Relaxed structures: Ni7Si

In Ni7Si, one Si atom in 4 was replaced by Al, Ge or In. All runs used one cell of 32 atoms, in which the atoms and the lattice relaxed.

Ni7Si (Fm-3m), spin-polarized, relaxed in rVV10 (our DFT code):
{"group": "Fm-3m", "cell": {"a": 7.058}, "sites": [["Ni", "4a", 0, 0, 0], ["Ni", "24d", 0, 0.25, 0.25], ["Si", "4b", 0, 0, 0.5]]}

Al substituting for Si in Ni7Si (Fm-3m), 1 in 4, spin-polarized, relaxed in PBEsol (VASP):
{"group": "Pm-3m", "cell": {"a": 6.938}, "sites": [["Al", "1b", 0.5, 0.5, 0.5], ["Ni", "1a", 0, 0, 0], ["Ni", "3c", 0, 0.5, 0.5], ["Ni", "12i", 0, 0.2495, 0.2495], ["Ni", "12j", 0.2472, 0.2472, 0.5], ["Si", "3d", 0, 0, 0.5]]}

Al substituting for Si in Ni7Si (Fm-3m), 1 in 4, spin-polarized, relaxed in rVV10 (our DFT code):
{"group": "Pm-3m", "cell": {"a": 7.074}, "sites": [["Al", "1b", 0.5, 0.5, 0.5], ["Ni", "1a", 0, 0, 0], ["Ni", "3c", 0, 0.5, 0.5], ["Ni", "12i", 0, 0.2495, 0.2495], ["Ni", "12j", 0.2473, 0.2473, 0.5], ["Si", "3d", 0, 0, 0.5]]}

Al substituting for Si in Ni7Si (Fm-3m), 1 in 4, spin-polarized, relaxed in r2SCAN (our DFT code) (doubtful):
{"group": "Pm-3m", "cell": {"a": 6.965}, "sites": [["Al", "1b", 0.5, 0.5, 0.5], ["Ni", "1a", 0, 0, 0], ["Ni", "3c", 0, 0.5, 0.5], ["Ni", "12i", 0, 0.2495, 0.2495], ["Ni", "12j", 0.2474, 0.2474, 0.5], ["Si", "3d", 0, 0, 0.5]]}

Ge substituting for Si in Ni7Si (Fm-3m), 1 in 4, spin-polarized, relaxed in PBEsol (VASP):
{"group": "Pm-3m", "cell": {"a": 6.94}, "sites": [["Ge", "1b", 0.5, 0.5, 0.5], ["Ni", "1a", 0, 0, 0], ["Ni", "3c", 0, 0.5, 0.5], ["Ni", "12i", 0, 0.2493, 0.2493], ["Ni", "12j", 0.247, 0.247, 0.5], ["Si", "3d", 0, 0, 0.5]]}

Ge substituting for Si in Ni7Si (Fm-3m), 1 in 4, spin-polarized, relaxed in rVV10 (our DFT code):
{"group": "Pm-3m", "cell": {"a": 7.079}, "sites": [["Ge", "1b", 0.5, 0.5, 0.5], ["Ni", "1a", 0, 0, 0], ["Ni", "3c", 0, 0.5, 0.5], ["Ni", "12i", 0, 0.2492, 0.2492], ["Ni", "12j", 0.2464, 0.2464, 0.5], ["Si", "3d", 0, 0, 0.5]]}

Ge substituting for Si in Ni7Si (Fm-3m), 1 in 4, spin-polarized, relaxed in r2SCAN (our DFT code) (doubtful):
{"group": "Pm-3m", "cell": {"a": 6.966}, "sites": [["Ge", "1b", 0.5, 0.5, 0.5], ["Ni", "1a", 0, 0, 0], ["Ni", "3c", 0, 0.5, 0.5], ["Ni", "12i", 0, 0.2494, 0.2494], ["Ni", "12j", 0.247, 0.247, 0.5], ["Si", "3d", 0, 0, 0.5]]}

In substituting for Si in Ni7Si (Fm-3m), 1 in 4, spin-polarized, relaxed in PBEsol (VASP):
{"group": "Pm-3m", "cell": {"a": 6.983}, "sites": [["In", "1b", 0.5, 0.5, 0.5], ["Ni", "1a", 0, 0, 0], ["Ni", "3c", 0, 0.5, 0.5], ["Ni", "12i", 0, 0.2479, 0.2479], ["Ni", "12j", 0.2403, 0.2403, 0.5], ["Si", "3d", 0, 0, 0.5]]}

In substituting for Si in Ni7Si (Fm-3m), 1 in 4, spin-polarized, relaxed in rVV10 (our DFT code):
{"group": "Pm-3m", "cell": {"a": 7.124}, "sites": [["In", "1b", 0.5, 0.5, 0.5], ["Ni", "1a", 0, 0, 0], ["Ni", "3c", 0, 0.5, 0.5], ["Ni", "12i", 0, 0.2478, 0.2478], ["Ni", "12j", 0.2397, 0.2397, 0.5], ["Si", "3d", 0, 0, 0.5]]}

In substituting for Si in Ni7Si (Fm-3m), 1 in 4, spin-polarized, relaxed in r2SCAN (our DFT code) (doubtful):
{"group": "Pm-3m", "cell": {"a": 7.01}, "sites": [["In", "1b", 0.5, 0.5, 0.5], ["Ni", "1a", 0, 0, 0], ["Ni", "3c", 0, 0.5, 0.5], ["Ni", "12i", 0, 0.2481, 0.2481], ["Ni", "12j", 0.2404, 0.2404, 0.5], ["Si", "3d", 0, 0, 0.5]]}
